Computed properties of PbMnWO6 (P312)

This crystal was built from BaMnWO6 (P312) by replacing Ba by Pb.

Structure relaxed by r2SCAN in the program VASP. Also run on that structure: the hybrid HSE06 (VASP). Relaxed separately: PBEsol (VASP) and the machine-learned potential MACE-MPA-0.

Computing times, on virtual CPUs of a shared Intel Xeon server
Method | k-points | One run
r2SCAN (VASP) | 6×6×5 | not given
PBEsol (VASP) | 6×6×5 | not given
LAK (VASP) | 6×6×5 | not given
DSH (VASP) | 3×3×3 | not given
HSE06 (VASP) | 3×3×3 | not given
MACE-MPA-0 | n/a | under 1 s on 1 CPU
PBEsol+DMFT (w2dynamics) | 8×8×6 | 8.5 min on 8 CPUs
One run is the wall time to compute the 9-atom cell from scratch, at fixed geometry with those k-points, plus any analysis of its bands, orbitals and charges, which differs between methods. One run of DSH (VASP) leaves out the run for its permittivity. DMFT's k-points and times are for primitive cells, which can have fewer atoms, and one run covers its bands and all the iterations of its loop.

Spin-orbit coupling is left out of the properties listed below, though the crystal holds Pb and W. The formation energy's elemental references include antiferromagnetic fcc Mn. The spins were started parallel, and another order may lie lower.

The crystal is trigonal (P312). Its primitive cell in POSCAR format:
PbMnWO6
1.0
5.1029 0 0
-2.5515 4.4192 0
0 0 5.3444
O Mn Pb W
6 1 1 1
Direct
0.0037 0.3862 0.6998
0.6138 0.6175 0.6998
0.3825 0.9963 0.6998
0.6138 0.9963 0.3002
0.3825 0.3862 0.3002
0.0037 0.6175 0.3002
0.3333 0.6667 0.5
0 0 0
0.6667 0.3333 0.5

Mn has 6 O at 1.90 Å; Pb has 6 O at 2.53 Å; W has 6 O at 1.93 Å.

Property | Method and value
Band gap (eV) | r2SCAN gives 1.31, HSE06 gives 1.93, PBEsol gives 1.01
Formation energy (eV/atom) | r2SCAN gives −2.050, PBEsol gives −1.885
Spin moment per atom (μB) | r2SCAN gives 0.33, HSE06 gives 0.33, PBEsol gives 0.33
Volume per atom (Å³) | r2SCAN gives 13.39, PBEsol gives 13.21, MACE-MPA-0 gives 14.03
Bulk modulus (GPa) | r2SCAN gives 111, PBEsol gives 107, MACE-MPA-0 gives 91
Shear modulus (GPa) | r2SCAN gives 49, PBEsol gives 47, MACE-MPA-0 gives 38

In r2SCAN the valence edge is mainly O p and Pb s. Dynamical mean-field theory (PBEsol+DMFT in w2dynamics; U = 6.8 eV and J = 0.76 eV on Mn d; a static U of 8 eV on O p) describes the paramagnet at 600 K. Such results depend on U and J, and a gap is typically 0.6 eV off. The paramagnet is an insulator, whose states are 15% Mn d just below the gap and 64% just above. It has a gap of about 1.5 eV and unscreened d moments of up to 3.0 μB.

At 0 K, PBEsol finds no imaginary vibration at the zone centre.